Crystal record: Sr3Au2Sn4 (C2/m)

The starting structure is a calculated one from the Alexandria database (agm003332626).

Structure relaxed by PBEsol in a DFT program. Relaxed separately: the hybrid HSE06, the machine-learned potential MACE-MPA-0 and r2SCAN.

Computing times, on virtual CPUs of a shared AMD EPYC server
Method | k-points | One run
PBEsol | 8×8×4 | 84 s on 1 CPU
r2SCAN | 8×8×4 | 63 s on 1 CPU
HSE06 | 8×8×4 | 56 s on 12 CPUs
MACE-MPA-0 | n/a | under 1 s on 1 CPU
One run is the wall time to compute the 9-atom cell from scratch, at fixed geometry with those k-points, plus any analysis of its bands, orbitals and charges, which differs between methods.

HSE06 tends to make a metal's bands too wide and its moments too large, so a GGA is often nearer to measurement. The density of states is a broadened average over interpolated bands, and can be 20% or more from the value at the Fermi level itself.

data_Sr3Au2Sn4
_symmetry_space_group_name_H-M 'C2/m'
_symmetry_Int_Tables_number 12
_cell_length_a 11.469
_cell_length_b 4.846
_cell_length_c 9.322
_cell_angle_alpha 90
_cell_angle_beta 105.03
_cell_angle_gamma 90
loop_
_atom_site_label
_atom_site_fract_x
_atom_site_fract_y
_atom_site_fract_z
Sr1 0 0 0
Sr2 0.3679 0 0.3106
Sn1 0.1014 0 0.4258
Sn2 0.7059 0 0.0608
Au1 0.3317 0 0.6621

At 0 K, PBEsol finds no imaginary vibration at the zone centre, though MACE-MPA-0 finds a vibration that is very soft or unstable.

Formation energy (eV/atom): PBEsol gives −0.680, HSE06 gives −0.648, MACE-MPA-0 gives −0.643, r2SCAN gives −0.704
Volume per atom (Å³): PBEsol gives 27.80, HSE06 gives 28.81, MACE-MPA-0 gives 29.33, r2SCAN gives 28.77
Bulk modulus (GPa): PBEsol gives 50, MACE-MPA-0 gives 40, r2SCAN gives 50
Density of states within 0.4 eV of E_F (states/eV per atom): PBEsol gives 0.40, HSE06 gives 0.33, r2SCAN gives 0.37
Shear modulus (GPa): PBEsol gives 26, MACE-MPA-0 gives 20, r2SCAN gives 26
Debye temperature from elasticity (K): PBEsol gives 202, MACE-MPA-0 gives 179, r2SCAN gives 206

It has no band gap in PBEsol. It has none in HSE06 either.